Crystal record: K5Fe2VO6 (I-42d)

The starting structure is that of Rb5Fe3O6 (I-42d), with the Fe on one of its sites replaced by V, and Rb replaced by K.

Method
VASP relaxed the atoms and the lattice in PBE+U, with PBE PAW potentials (O, K_sv, V_pv, Fe_pv), a 520 eV cutoff, Gaussian smearing of 0.05 eV, U = 3.25 eV on V d, U = 5.3 eV on Fe d and 4×4×4 k-points along the computed cell's own vectors. r2SCAN was run once at that geometry, with no U, from the same starting spins. The spins are collinear and spin–orbit coupling is left out, so no moment has an orbital part. An atom's moment is the part within a sphere round it, so the atoms' moments needn't add up to the cell's. In a test, such moments on V to Ni lay typically 0.2 to 0.4 μB from measured ordered moments. In a test, a search of spin orders like the one below ended with antiparallel spins for three in four known antiferromagnets, and with parallel ones for seven in eight ferromagnets.

Computing times, on virtual CPUs of a shared Intel Xeon server
Method | k-points | Work | Runs | Total CPU time
PBE+U (VASP) | 4×4×4 | 1 cell of 28 atoms, relaxed | 6 | 11 h
r2SCAN (VASP) | 4×4×4 | 1 cell of 28 atoms, fixed geometry | 1 | 3.1 h
A total includes any relaxation, mostly from another method's geometry, and further runs for band edges, spin states, other properties or references, whose cells and meshes can differ.

The PBE+U formation energy is against the pure elements, each relaxed by the same method but with no U on V or Fe. It includes the fitted corrections of Wang et al. (2021) that the Materials Project uses: −0.687 eV for each O, −1.700 eV for each V and −2.256 eV for each Fe. In a test on known compounds, such values lay typically 0.05 eV per atom from measured enthalpies, and over 0.18 in one case of ten. It doesn't show whether the crystal is stable against other compounds.

Structure
The crystal is tetragonal, I-42d (No. 122), with a = 8.660 Å, c = 14.258 Å. These and the sites are of the conventional cell, and the computed one has 28 atoms.

Element | Site | Position | Spin moment in PBE+U (μB) | Spin moment in r2SCAN (μB)
O | 16e | 0.0635, 0.1680, 0.4197 | 0.05 | 0.09
O | 8d | 0.0195, 3/4, 0.1250 | 0.10 | 0.18
K | 4a | 0, 0, 0 | 0.00 | −0.01
K | 8c | 0, 0, 0.2430 | 0.00 | 0.00
K | 8d | 0.2731, 1/4, 0.1250 | 0.00 | 0.00
V | 4b | 0, 0, 1/2 | −1.76 | −1.60
Fe | 8d | 1/4, 0.2642, 0.3750 | 3.65 | 3.46

Results
Property | Method and value
Net spin moment of the 28-atom cell | PBE+U gives 12.00 μB, r2SCAN gives 12.00 μB
Formation energy | PBE+U gives −1.708 eV/atom
Volume | PBE+U gives 19.09 Å³ per atom

In PBE+U the state given has antiparallel spins that don't cancel, and a gap at the computed k-points. Its spins started with sizes of 3 μB on V and 5 μB on Fe. The crystal was first relaxed from a start with parallel spins, and two other patterns of signs were then tried at that geometry. The lower lay 26 meV per atom of Fe or V below the first state, so it was relaxed in its turn and is the one given. The first had parallel spins, with a net moment of 20.00 μB for this cell. An order that wasn't tried may lie lower. The relaxation kept the symmetry of the atoms and their starting spins. Any distortions of under 0.02 Å were then averaged out.